Relaxed structures: GaAlB2N4

A uniaxial stress strained GaAlB2N4 along [100]. Positive strain is tensile. Indices refer to the conventional cell of the ordered crystal (Amm2). On the tetragonal axes of the simpler crystal in which Al and Ga aren't told apart, [100] is of the type <100>. The atoms and the rest of the lattice relaxed, so that the only stress is the imposed one.

GaAlB2N4 (Amm2), relaxed in vdW-DF-cx (SIESTA):
{"group": "Amm2", "cell": {"a": 2.822, "b": 5.638, "c": 8.398}, "sites": [["Al", "2b", 0.5, 0, 0.4993], ["B", "4d", 0, 0.2485, 0.75], ["Ga", "2b", 0.5, 0, 0.0006], ["N", "2a", 0, 0, 0.355], ["N", "2a", 0, 0, 0.849], ["N", "4e", 0.5, 0.2447, 0.648]]}

GaAlB2N4 (Amm2), -1% uniaxial strain along [100], relaxed in PBEsol (VASP):
{"group": "Amm2", "cell": {"a": 2.777, "b": 5.603, "c": 8.382}, "sites": [["Al", "2b", 0.5, 0, 0.4996], ["B", "4d", 0, 0.2485, 0.75], ["Ga", "2b", 0.5, 0, 0.001], ["N", "2a", 0, 0, 0.3545], ["N", "2a", 0, 0, 0.849], ["N", "4e", 0.5, 0.2452, 0.648]]}

GaAlB2N4 (Amm2), -1% uniaxial strain along [100], relaxed in r2SCAN (VASP):
{"group": "Amm2", "cell": {"a": 2.785, "b": 5.62, "c": 8.373}, "sites": [["Al", "2b", 0.5, 0, 0.4997], ["B", "4d", 0, 0.248, 0.7499], ["Ga", "2b", 0.5, 0, 0.001], ["N", "2a", 0, 0, 0.3559], ["N", "2a", 0, 0, 0.8493], ["N", "4e", 0.5, 0.2447, 0.6472]]}

GaAlB2N4 (Amm2), -1% uniaxial strain along [100], relaxed in vdW-DF-cx (SIESTA):
{"group": "Amm2", "cell": {"a": 2.793, "b": 5.636, "c": 8.427}, "sites": [["Al", "2b", 0.5, 0, 0.4996], ["B", "4d", 0, 0.2485, 0.75], ["Ga", "2b", 0.5, 0, 0.0011], ["N", "2a", 0, 0, 0.3548], ["N", "2a", 0, 0, 0.8487], ["N", "4e", 0.5, 0.2447, 0.6479]]}

GaAlB2N4 (Amm2), +1% uniaxial strain along [100], relaxed in PBEsol (VASP):
{"group": "Amm2", "cell": {"a": 2.833, "b": 5.605, "c": 8.324}, "sites": [["Al", "2b", 0.5, 0, 0.499], ["B", "4d", 0, 0.2486, 0.7501], ["Ga", "2b", 0.5, 0, 0.0002], ["N", "2a", 0, 0, 0.3549], ["N", "2a", 0, 0, 0.8495], ["N", "4e", 0.5, 0.2453, 0.6481]]}

GaAlB2N4 (Amm2), +1% uniaxial strain along [100], relaxed in r2SCAN (VASP):
{"group": "Amm2", "cell": {"a": 2.841, "b": 5.621, "c": 8.318}, "sites": [["Al", "2b", 0.5, 0, 0.499], ["B", "4d", 0, 0.2481, 0.7502], ["Ga", "2b", 0.5, 0, 0.0002], ["N", "2a", 0, 0, 0.3563], ["N", "2a", 0, 0, 0.8498], ["N", "4e", 0.5, 0.2447, 0.6472]]}

GaAlB2N4 (Amm2), +1% uniaxial strain along [100], relaxed in vdW-DF-cx (SIESTA):
{"group": "Amm2", "cell": {"a": 2.85, "b": 5.639, "c": 8.37}, "sites": [["Al", "2b", 0.5, 0, 0.499], ["B", "4d", 0, 0.2486, 0.7501], ["Ga", "2b", 0.5, 0, 0.0002], ["N", "2a", 0, 0, 0.3553], ["N", "2a", 0, 0, 0.8492], ["N", "4e", 0.5, 0.2448, 0.6481]]}

GaAlB2N4 (Amm2), +2% uniaxial strain along [100], relaxed in PBEsol (VASP):
{"group": "Amm2", "cell": {"a": 2.861, "b": 5.606, "c": 8.295}, "sites": [["Al", "2b", 0.5, 0, 0.4987], ["B", "4d", 0, 0.2487, 0.7502], ["Ga", "2b", 0.5, 0, 0.9998], ["N", "2a", 0, 0, 0.3551], ["N", "2a", 0, 0, 0.8497], ["N", "4e", 0.5, 0.2453, 0.6481]]}

GaAlB2N4 (Amm2), +2% uniaxial strain along [100], relaxed in r2SCAN (VASP):
{"group": "Amm2", "cell": {"a": 2.869, "b": 5.622, "c": 8.289}, "sites": [["Al", "2b", 0.5, 0, 0.4987], ["B", "4d", 0, 0.2481, 0.7503], ["Ga", "2b", 0.5, 0, 0.9998], ["N", "2a", 0, 0, 0.3565], ["N", "2a", 0, 0, 0.85], ["N", "4e", 0.5, 0.2447, 0.6472]]}

GaAlB2N4 (Amm2), +2% uniaxial strain along [100], relaxed in vdW-DF-cx (SIESTA):
{"group": "Amm2", "cell": {"a": 2.878, "b": 5.64, "c": 8.34}, "sites": [["Al", "2b", 0.5, 0, 0.4986], ["B", "4d", 0, 0.2486, 0.7502], ["Ga", "2b", 0.5, 0, 0.9998], ["N", "2a", 0, 0, 0.3555], ["N", "2a", 0, 0, 0.8494], ["N", "4e", 0.5, 0.2448, 0.6482]]}

GaAlB2N4 (Amm2), +2% uniaxial strain along [100], other dimensions held, relaxed in PBEsol (VASP):
{"group": "Amm2", "cell": {"a": 2.861, "b": 5.604, "c": 8.35}, "sites": [["Al", "2b", 0.5, 0, 0.4988], ["B", "4d", 0, 0.2488, 0.7503], ["Ga", "2b", 0.5, 0, 0.9997], ["N", "2a", 0, 0, 0.3552], ["N", "2a", 0, 0, 0.8497], ["N", "4e", 0.5, 0.2453, 0.6481]]}

GaAlB2N4 (Amm2), +2% uniaxial strain along [100], other dimensions held, relaxed in r2SCAN (VASP):
{"group": "Amm2", "cell": {"a": 2.869, "b": 5.621, "c": 8.346}, "sites": [["Al", "2b", 0.5, 0, 0.4988], ["B", "4d", 0, 0.2482, 0.7503], ["Ga", "2b", 0.5, 0, 0.9998], ["N", "2a", 0, 0, 0.3565], ["N", "2a", 0, 0, 0.85], ["N", "4e", 0.5, 0.2448, 0.6471]]}

GaAlB2N4 (Amm2), +2% uniaxial strain along [100], other dimensions held, relaxed in vdW-DF-cx (SIESTA):
{"group": "Amm2", "cell": {"a": 2.878, "b": 5.637, "c": 8.399}, "sites": [["Al", "2b", 0.5, 0, 0.4987], ["B", "4d", 0, 0.2487, 0.7502], ["Ga", "2b", 0.5, 0, 0.9997], ["N", "2a", 0, 0, 0.3556], ["N", "2a", 0, 0, 0.8494], ["N", "4e", 0.5, 0.2448, 0.6481]]}
